Computed properties of Zr3TiMo4Ge4 (Pm)

Zr3TiMo4Ge4 was derived from ZrMoGe (Pnma) by replacing 25% of the Zr by Ti in an ordered pattern.

r2SCAN: meta-GGA DFT (VASP), gave the structure
PBEsol: plane-wave DFT (Quantum ESPRESSO), relaxed for itself
PET-OMat-S: machine-learned potential, relaxed for itself

Computing times, on virtual CPUs of a shared Intel Xeon server
Method | k-points | One run
r2SCAN (VASP) | 5×9×4 | not given
r2SCAN (GPAW) | 5×9×4 | 5.8 min on 8 CPUs
PBEsol (Quantum ESPRESSO) | 5×9×4 | not given
mBEEF (VASP) | 5×9×4 | not given
PET-OMat-S | n/a | under 1 s on 1 CPU
One run is the wall time to compute the 12-atom cell from scratch, at fixed geometry with those k-points, plus any analysis of its bands, orbitals and charges, which differs between methods.

The density of states is a broadened average over interpolated bands, and can be 20% or more from the value at the Fermi level itself.

The crystal is monoclinic (Pm). Its primitive cell in extended XYZ format, in Å:
12
Lattice="6.9878 0 -0.0038 0 3.5293 0 -0.0045 0 8.3115" pbc="T T T"
Ge 5.231 0.882 3.025
Ge 1.819 2.647 5.309
Ge 5.184 2.647 7.11
Ge 1.75 0.882 1.153
Ti 3.853 0.882 5.544
Zr 3.152 2.647 2.786
Zr 6.635 2.647 1.383
Zr 0.332 0.882 6.905
Mo 4.389 0.882 0.49
Mo 2.596 2.647 7.798
Mo 6.069 2.647 4.671
Mo 0.89 0.882 3.673

Formation energy (eV/atom): r2SCAN gives −0.610, PBEsol gives −0.613, PET-OMat-S gives −0.556
Volume per atom (Å³): r2SCAN gives 17.08, PBEsol gives 16.70, PET-OMat-S gives 17.23
Bulk modulus (GPa): PET-OMat-S gives 163
Density of states within 0.4 eV of E_F (states/eV per atom): r2SCAN gives 0.46, PBEsol gives 0.51

It has no band gap in r2SCAN, and the states at the Fermi level are mainly Mo d and Zr d.

At 0 K, PET-OMat-S finds no imaginary vibration in a supercell of 24 atoms. Its r2SCAN energy of mixing from ZrMoGe and TiMoGe in the Pnma structure is +9 meV/atom.